Relaxed structures: BiRuO3

One point defect at a time was put into BiRuO3: O vacancy; Ru vacancy. The perfect cell has 30 atoms. Its lattice was held, and the atoms relaxed.

A neutral O vacancy in BiRuO3 (R3c), 30-atom cell, relaxed in PBEsol (VASP):
29
Lattice="0 5.735 0 0 -2.8675 -4.9667 -12.414 0 0" pbc="T T T"
O -2.398 -1.319 -4.65
O -8.776 1.034 -4.583
Bi -6.634 2.676 -4.646
O -2.403 1.816 -3.78
O -8.851 -1.517 -3.563
O -10.865 2.355 -3.469
Bi -10.742 -0.034 -3.303
Bi -4.605 0.038 -3.277
Ru -1.549 0.004 -3.331
Ru -7.486 0.079 -3.31
O -4.491 3.441 -3.193
O -0.356 -1.619 -2.95
O -0.427 1.198 -2.084
O -6.544 -1.034 -1.897
O -8.832 0.558 -1.847
Bi -8.662 2.809 -1.678
Ru -5.781 2.818 -1.729
Ru -11.717 2.873 -1.675
Bi -2.525 2.867 -1.627
O -2.39 -0.515 -1.534
O -4.435 1.311 -1.412
O -10.869 4.678 -1.189
O -4.417 3.834 -0.473
O -10.877 1.576 -0.327
O -6.722 2.15 -0.057
O -0.497 3.355 -0.078
Ru -9.607 0.014 -0.004
Bi -0.427 0.007 -0.023
Ru -3.66 5.721 -0.02

A neutral Ru vacancy in BiRuO3 (R3c), 30-atom cell, relaxed in PBEsol (VASP):
29
Lattice="0 5.735 0 0 -2.8675 -4.9667 -12.414 0 0" pbc="T T T"
O -0.377 0.546 -4.838
O -2.609 -1.092 -4.58
O -8.679 1.07 -4.469
O -8.679 -1.538 -3.659
O -2.609 1.645 -3.623
Bi -10.571 0 -3.311
Ru -7.475 0 -3.311
Bi -4.544 0 -3.311
Ru -1.484 0 -3.311
O -10.81 2.397 -3.163
O -4.472 3.418 -3.239
O -0.377 -1.595 -3.021
O -6.712 1.829 -2.889
O -0.377 1.049 -2.075
O -6.712 4.455 -1.938
O -8.679 0.468 -1.805
O -2.609 -0.553 -1.731
Ru -12.004 2.868 -1.656
Bi -8.897 2.868 -1.656
Ru -5.592 2.868 -1.656
Bi -2.533 2.868 -1.656
O -4.472 1.22 -1.341
O -10.81 4.408 -1.309
O -10.81 1.797 -0.494
O -4.472 3.964 -0.387
O -6.712 2.318 -0.139
Bi -12.154 0 0
Bi -7.332 0 0
Ru -3.537 0 0
